In6PSb5 (Pmm2)

The starting structure is that of InSb (F-43m), with 1/6 of the Sb replaced by P in one ordered arrangement.

We optimised the atoms and lattice with plane-wave r2SCAN in our DFT code, keeping the symmetry. We then ran the hybrid HSE06 (VASP) on the result.

Computing times, on virtual CPUs of a shared AMD EPYC server
Method | k-points | One run
r2SCAN (our DFT code) | 6×2×4 | 2 min on 1 CPU
r2SCAN+D4+SOC (our DFT code) | 6×2×4 | 2.8 min on 4 CPUs
mBEEF (VASP) | 6×2×4 | not given
HISS (our DFT code) | 3×1×2 | 82 s on 1 CPU
HSE06 (VASP) | 5×2×3 | not given
One run is the wall time to compute the 12-atom cell from scratch, at fixed geometry with those k-points, plus any analysis of its bands, orbitals and charges, which differs between methods. Semilocal runs correct the energies, forces and stresses of HSE06 (VASP) for a coarse k-mesh, and a single run's time leaves them out.

Spin-orbit coupling is left out of the properties listed below, though the crystal holds Sb. The formation energy's elemental references include orthorhombic P. For the thermal conductivity, force constants were fitted to randomly displaced supercells, with k-meshes of their own, for the phonons' Boltzmann equation with three-phonon, four-phonon and isotope scattering. The crystal is perfect, ordered and at its 0 K volume, and conduction and scattering by electrons are left out. With r2SCAN or PBEsol, half of about 90 measured crystals came within a fifth and nine in ten within a factor of 2, not counting the softest and most anharmonic, for which no value is given. Where a gap was too narrow for Born charges, long-range dipole forces are left out, which in tests changed a value by up to about 10%. A random alloy can conduct several times less than an ordered one, and tens of times less if its masses differ widely. A learned potential lacks long-range dipole forces, and is typically 10 to 25% from DFT. The HSE06 k-mesh is coarse, which can put its gap about 0.1 eV off.

The crystal is orthorhombic (Pmm2). Its primitive cell in extended XYZ format, in Å:
12
Lattice="4.5574 0 0 0 13.721 0 0 0 6.4303" pbc="T T T"
P 0 0 1.603
In 0 11.65 0.055
In 0 2.071 0.055
In 2.279 4.528 3.264
In 0 6.861 0.06
In 2.279 9.193 3.264
In 2.279 0 2.978
Sb 0 4.476 1.601
Sb 0 9.245 1.601
Sb 2.279 11.553 4.809
Sb 2.279 2.168 4.809
Sb 2.279 6.861 4.837

At 0 K, r2SCAN finds no imaginary vibration at the zone centre.

Property | Method and value
Band gap (eV) | r2SCAN gives 0.00, HSE06 gives 0.16
Formation energy (eV/atom) | r2SCAN gives −0.243
Volume per atom (Å³) | r2SCAN gives 33.51
Mean lattice thermal conductivity at 300 K (W/(m K)) | r2SCAN gives 9.6

It has no band gap in r2SCAN. PBEsol in our DFT code disagrees on the formation energy, giving −0.076 eV/atom. The hybrid HISS in our DFT code disagrees on the band gap, giving 0.48 eV.